Orthorhombic Cu2In3GaTe8 from first principles

Cu2In3GaTe8 was modelled from MgGa2Te4 (P-42m) by replacing Mg by Cu, then replacing 75% of the Ga by In in an ordered pattern.

VASP relaxed the cell in r2SCAN, with PBE PAW potentials (Cu, Ga_d, In_d, Te), a 500 eV cutoff, Gaussian smearing of 0.1 eV. A copy was also relaxed with PBEsol (VASP) and the machine-learned potential MACE-MPA-0.

Computing times, on virtual CPUs of a shared Intel Xeon server
Method | k-points | One run
r2SCAN (VASP) | 5×5×5 | not given
r2SCAN (GPAW) | 5×5×5 | 28 min on 8 CPUs
PBEsol (VASP) | 5×5×5 | not given
mBEEF (VASP) | 5×5×5 | not given
MACE-MPA-0 | n/a | under 1 s on 1 CPU
One run is the wall time to compute the 14-atom cell from scratch, at fixed geometry with those k-points, plus any analysis of its bands, orbitals and charges, which differs between methods.

The density of states is a broadened average over interpolated bands, and can be 20% or more from the value at the Fermi level itself.

data_Cu2In3GaTe8
_symmetry_space_group_name_H-M 'F222'
_symmetry_Int_Tables_number 22
_cell_length_a 11.928
_cell_length_b 12.071
_cell_length_c 12.555
_cell_angle_alpha 90
_cell_angle_beta 90
_cell_angle_gamma 90
loop_
_atom_site_label
_atom_site_fract_x
_atom_site_fract_y
_atom_site_fract_z
Cu1 0.25 0.0007 0.75
In1 0.25 0.25 0.0029
In2 0 0 0.5
Ga1 0 0 0
Te1 0.1179 0.13 0.3541
Te2 0.1176 0.1224 0.8648

Formation energy (eV/atom): r2SCAN gives −0.308, PBEsol gives −0.167, MACE-MPA-0 gives −0.272
Volume per atom (Å³): r2SCAN gives 32.28, PBEsol gives 30.80, MACE-MPA-0 gives 32.98
Bulk modulus (GPa): MACE-MPA-0 gives 26
Density of states within 0.4 eV of E_F (states/eV per atom): r2SCAN gives 0.57, PBEsol gives 0.56

It has no band gap in r2SCAN, and the states at the Fermi level are mainly Te p and Cu d.

At 0 K, MACE-MPA-0 finds no imaginary vibration at the zone centre. Its r2SCAN energy of mixing from CuGa2Te4 and CuIn2Te4 in the P-42m structure is +5 meV/atom.